Computed properties of KAgPtF6 (P312)

KAgPtF6 was built from RbAgPtF6 (P312) by replacing Rb by K.

r2SCAN: meta-GGA DFT (VASP), gave the structure
HSE06: hybrid DFT (VASP), at the r2SCAN geometry
PBEsol: plane-wave DFT (VASP), relaxed for itself

Computing times, on virtual CPUs of a shared AMD EPYC server
Method | k-points | One run
r2SCAN (VASP) | 5×5×5 | 4.3 min on 2 CPUs
PBEsol (VASP) | 5×5×5 | 2.9 min on 1 CPU
DD-r2SCANH (VASP) | 3×3×3 | 4.3 min on 12 CPUs
HSE06 (VASP) | 3×3×3 | 4.5 min on 12 CPUs
One run is the wall time to compute the 9-atom cell from scratch, at fixed geometry with those k-points, plus any analysis of its bands, orbitals and charges, which differs between methods. One run of DD-r2SCANH (VASP) leaves out the run for its permittivity. Semilocal runs correct the energies, forces and stresses of HSE06 (VASP) for a coarse k-mesh, and a single run's time leaves them out.

Spin-orbit coupling is left out of the properties listed below, though the crystal holds Pt. The HSE06 k-mesh is coarse, which can put its gap about 0.05 eV off.

data_KAgPtF6
_symmetry_space_group_name_H-M 'P312'
_symmetry_Int_Tables_number 149
_cell_length_a 6.01
_cell_length_b 6.01
_cell_length_c 5.025
_cell_angle_alpha 90
_cell_angle_beta 90
_cell_angle_gamma 120
loop_
_atom_site_label
_atom_site_fract_x
_atom_site_fract_y
_atom_site_fract_z
F1 0.6627 0.0585 0.2875
K1 0 0 0
Ag1 0.3333 0.6667 0.5
Pt1 0.6667 0.3333 0.5

K has 6 F at 2.65 Å; Ag has 6 F at 2.44 Å; Pt has 6 F at 1.96 Å.

Property | r2SCAN | HSE06 | PBEsol
Band gap (eV) | 2.34 | 3.96 | 2.03
Formation energy (eV/atom) | −1.884 | n/a | −1.679
Volume per atom (Å³) | 17.46 | n/a | 17.63
Bulk modulus (GPa) | 26 | n/a | 24
Mean electronic permittivity | n/a | n/a | 2.55
Shear modulus (GPa) | 8 | n/a | 8

In r2SCAN the gap is indirect; the valence edge is mainly Ag d; the conduction edge is mainly Pt d and F p. The hybrid DD-r2SCANH in the program VASP disagrees on the band gap, giving 6.40 eV. TASK in the program GPAW has no result, as it didn't converge within the allowed steps.

At 0 K, PBEsol finds a vibration that is very soft or unstable.